Relaxed structures: YSi

In YSi, one Y atom in 16 was replaced by Ca, Sc or Lu. All runs used one cell of 32 atoms, in which the atoms and the lattice relaxed.

YSi (Cmcm), relaxed in vdW-DF3-opt2 (Quantum ESPRESSO):
{"group": "Cmcm", "cell": {"a": 4.253, "b": 10.507, "c": 3.824}, "sites": [["Si", "4c", 0, 0.423, 0.25], ["Y", "4c", 0, 0.1406, 0.25]]}

Ca substituting for Y in YSi (Cmcm), 1 in 16, relaxed in r2SCAN (our DFT code):
{"group": "Fmm2", "cell": {"a": 8.592, "b": 15.364, "c": 21.149}, "sites": [["Ca", "4a", 0, 0, 0.4908], ["Si", "4a", 0, 0, 0.3473], ["Si", "4a", 0, 0, 0.8503], ["Si", "8b", 0.25, 0.25, 0.1006], ["Si", "8c", 0, 0.1248, 0.7748], ["Si", "8c", 0, 0.1254, 0.2743], ["Si", "8c", 0, 0.2493, 0.351], ["Si", "8d", 0.2492, 0, 0.1006], ["Si", "16e", 0.2489, 0.1256, 0.0255], ["Y", "4a", 0, 0, 0.9925], ["Y", "8b", 0.25, 0.25, 0.2424], ["Y", "8c", 0, 0.1252, 0.1329], ["Y", "8c", 0, 0.1253, 0.6323], ["Y", "8c", 0, 0.2495, 0.9924], ["Y", "8d", 0.2497, 0, 0.7418], ["Y", "16e", 0.2493, 0.1251, 0.8826]]}

Ca substituting for Y in YSi (Cmcm), 1 in 16, relaxed in PBEsol (our DFT code):
{"group": "Fmm2", "cell": {"a": 8.49, "b": 15.223, "c": 20.94}, "sites": [["Ca", "4a", 0, 0, 0.0091], ["Si", "4a", 0, 0, 0.1523], ["Si", "4a", 0, 0, 0.6494], ["Si", "8b", 0.25, 0.25, 0.3991], ["Si", "8c", 0, 0.1249, 0.7255], ["Si", "8c", 0, 0.1255, 0.2261], ["Si", "8c", 0, 0.2494, 0.1489], ["Si", "8d", 0.2491, 0, 0.3991], ["Si", "16e", 0.2487, 0.1256, 0.4748], ["Y", "4a", 0, 0, 0.5075], ["Y", "8b", 0.25, 0.25, 0.2576], ["Y", "8c", 0, 0.1251, 0.8677], ["Y", "8c", 0, 0.1252, 0.3671], ["Y", "8c", 0, 0.2496, 0.5076], ["Y", "8d", 0.2497, 0, 0.7581], ["Y", "16e", 0.2494, 0.125, 0.6174]]}

Ca substituting for Y in YSi (Cmcm), 1 in 16, relaxed in HSE06 (our DFT code):
{"group": "Fmm2", "cell": {"a": 8.57, "b": 15.308, "c": 21.107}, "sites": [["Ca", "4a", 0, 0, 0.4908], ["Si", "4a", 0, 0, 0.3472], ["Si", "4a", 0, 0, 0.8504], ["Si", "8b", 0.25, 0.25, 0.1009], ["Si", "8c", 0, 0.1247, 0.7746], ["Si", "8c", 0, 0.1255, 0.2741], ["Si", "8c", 0, 0.2492, 0.3512], ["Si", "8d", 0.249, 0, 0.1008], ["Si", "16e", 0.2486, 0.1257, 0.0254], ["Y", "4a", 0, 0, 0.9925], ["Y", "8b", 0.25, 0.25, 0.2424], ["Y", "8c", 0, 0.1253, 0.1329], ["Y", "8c", 0, 0.1254, 0.6323], ["Y", "8c", 0, 0.2495, 0.9924], ["Y", "8d", 0.2497, 0, 0.7418], ["Y", "16e", 0.2494, 0.1251, 0.8826]]}

Sc substituting for Y in YSi (Cmcm), 1 in 16, relaxed in r2SCAN (our DFT code):
{"group": "Fmm2", "cell": {"a": 8.533, "b": 15.315, "c": 21.066}, "sites": [["Sc", "4a", 0, 0, 0.494], ["Si", "4a", 0, 0, 0.3533], ["Si", "4a", 0, 0, 0.8504], ["Si", "8b", 0.25, 0.25, 0.0996], ["Si", "8c", 0, 0.1248, 0.2753], ["Si", "8c", 0, 0.1249, 0.7746], ["Si", "8c", 0, 0.2496, 0.8501], ["Si", "8d", 0.2481, 0, 0.5998], ["Si", "16e", 0.2462, 0.1234, 0.5239], ["Y", "4a", 0, 0, 0.992], ["Y", "8b", 0.25, 0.25, 0.242], ["Y", "8c", 0, 0.1246, 0.1325], ["Y", "8c", 0, 0.1247, 0.6322], ["Y", "8c", 0, 0.2492, 0.992], ["Y", "8d", 0.2498, 0, 0.2425], ["Y", "16e", 0.2489, 0.1247, 0.3833]]}

Sc substituting for Y in YSi (Cmcm), 1 in 16, relaxed in PBEsol (our DFT code):
{"group": "Fmm2", "cell": {"a": 8.432, "b": 15.179, "c": 20.859}, "sites": [["Sc", "4a", 0, 0, 0.0059], ["Si", "4a", 0, 0, 0.1465], ["Si", "4a", 0, 0, 0.6494], ["Si", "8b", 0.25, 0.25, 0.4001], ["Si", "8c", 0, 0.1247, 0.225], ["Si", "8c", 0, 0.1249, 0.7257], ["Si", "8c", 0, 0.2496, 0.6496], ["Si", "8d", 0.2481, 0, 0.8998], ["Si", "16e", 0.2461, 0.1234, 0.9763], ["Y", "4a", 0, 0, 0.508], ["Y", "8b", 0.25, 0.25, 0.258], ["Y", "8c", 0, 0.1245, 0.3675], ["Y", "8c", 0, 0.1249, 0.8678], ["Y", "8c", 0, 0.2492, 0.508], ["Y", "8d", 0.2499, 0, 0.2575], ["Y", "16e", 0.249, 0.1247, 0.1168]]}

Sc substituting for Y in YSi (Cmcm), 1 in 16, relaxed in vdW-DF3-opt2 (Quantum ESPRESSO):
{"group": "Fmm2", "cell": {"a": 8.474, "b": 15.254, "c": 20.947}, "sites": [["Sc", "4a", 0, 0, 0.4939], ["Si", "4a", 0, 0, 0.3542], ["Si", "4a", 0, 0, 0.851], ["Si", "8b", 0.25, 0.25, 0.1003], ["Si", "8c", 0, 0.1248, 0.2746], ["Si", "8c", 0, 0.1249, 0.7739], ["Si", "8c", 0, 0.2496, 0.8508], ["Si", "8d", 0.2481, 0, 0.6006], ["Si", "16e", 0.2459, 0.1233, 0.5232], ["Y", "4a", 0, 0, 0.992], ["Y", "8b", 0.25, 0.25, 0.242], ["Y", "8c", 0, 0.1245, 0.1326], ["Y", "8c", 0, 0.1248, 0.6323], ["Y", "8c", 0, 0.249, 0.992], ["Y", "8d", 0.2499, 0, 0.2424], ["Y", "16e", 0.249, 0.1247, 0.3833]]}

Sc substituting for Y in YSi (Cmcm), 1 in 16, relaxed in HSE06 (our DFT code):
{"group": "Fmm2", "cell": {"a": 8.51, "b": 15.256, "c": 21.021}, "sites": [["Sc", "4a", 0, 0, 0.0061], ["Si", "4a", 0, 0, 0.1465], ["Si", "4a", 0, 0, 0.6495], ["Si", "8b", 0.25, 0.25, 0.4002], ["Si", "8c", 0, 0.1249, 0.2248], ["Si", "8c", 0, 0.1249, 0.7256], ["Si", "8c", 0, 0.2495, 0.6498], ["Si", "8d", 0.2482, 0, 0.8999], ["Si", "16e", 0.2463, 0.1234, 0.9762], ["Y", "4a", 0, 0, 0.508], ["Y", "8b", 0.25, 0.25, 0.258], ["Y", "8c", 0, 0.1246, 0.3675], ["Y", "8c", 0, 0.1247, 0.8678], ["Y", "8c", 0, 0.2492, 0.508], ["Y", "8d", 0.2499, 0, 0.2575], ["Y", "16e", 0.2489, 0.1247, 0.1167]]}

Lu substituting for Y in YSi (Cmcm), 1 in 16, relaxed in r2SCAN (our DFT code):
{"group": "Fmm2", "cell": {"a": 8.548, "b": 15.334, "c": 21.099}, "sites": [["Lu", "4a", 0, 0, 0.4929], ["Si", "4a", 0, 0, 0.352], ["Si", "4a", 0, 0, 0.8503], ["Si", "8b", 0.25, 0.25, 0.1], ["Si", "8c", 0, 0.1249, 0.7747], ["Si", "8c", 0, 0.125, 0.2751], ["Si", "8c", 0, 0.2497, 0.8502], ["Si", "8d", 0.2488, 0, 0.6001], ["Si", "16e", 0.2482, 0.1241, 0.5242], ["Y", "4a", 0, 0, 0.992], ["Y", "8b", 0.25, 0.25, 0.2421], ["Y", "8c", 0, 0.1248, 0.1326], ["Y", "8c", 0, 0.1249, 0.6326], ["Y", "8c", 0, 0.2498, 0.9921], ["Y", "8d", 0.2498, 0, 0.2424], ["Y", "16e", 0.2495, 0.1248, 0.3831]]}

Lu substituting for Y in YSi (Cmcm), 1 in 16, relaxed in PBEsol (our DFT code):
{"group": "Fmm2", "cell": {"a": 8.448, "b": 15.197, "c": 20.892}, "sites": [["Lu", "4a", 0, 0, 0.4928], ["Si", "4a", 0, 0, 0.3521], ["Si", "4a", 0, 0, 0.8506], ["Si", "8b", 0.25, 0.25, 0.1003], ["Si", "8c", 0, 0.1249, 0.2747], ["Si", "8c", 0, 0.125, 0.7743], ["Si", "8c", 0, 0.2498, 0.8506], ["Si", "8d", 0.2488, 0, 0.6005], ["Si", "16e", 0.2482, 0.1242, 0.524], ["Y", "4a", 0, 0, 0.9921], ["Y", "8b", 0.25, 0.25, 0.2421], ["Y", "8c", 0, 0.1248, 0.1326], ["Y", "8c", 0, 0.125, 0.6326], ["Y", "8c", 0, 0.2498, 0.9921], ["Y", "8d", 0.2498, 0, 0.2424], ["Y", "16e", 0.2496, 0.1249, 0.383]]}

Lu substituting for Y in YSi (Cmcm), 1 in 16, relaxed in HSE06 (our DFT code):
{"group": "Fmm2", "cell": {"a": 8.529, "b": 15.28, "c": 21.063}, "sites": [["Lu", "4a", 0, 0, 0.4926], ["Si", "4a", 0, 0, 0.3516], ["Si", "4a", 0, 0, 0.8505], ["Si", "8b", 0.25, 0.25, 0.1002], ["Si", "8c", 0, 0.1249, 0.7745], ["Si", "8c", 0, 0.125, 0.2748], ["Si", "8c", 0, 0.2498, 0.8504], ["Si", "8d", 0.2491, 0, 0.6004], ["Si", "16e", 0.2487, 0.1244, 0.5242], ["Y", "4a", 0, 0, 0.9921], ["Y", "8b", 0.25, 0.25, 0.2422], ["Y", "8c", 0, 0.1249, 0.1326], ["Y", "8c", 0, 0.125, 0.6326], ["Y", "8c", 0, 0.2499, 0.9921], ["Y", "8d", 0.2499, 0, 0.2424], ["Y", "16e", 0.2496, 0.1249, 0.383]]}
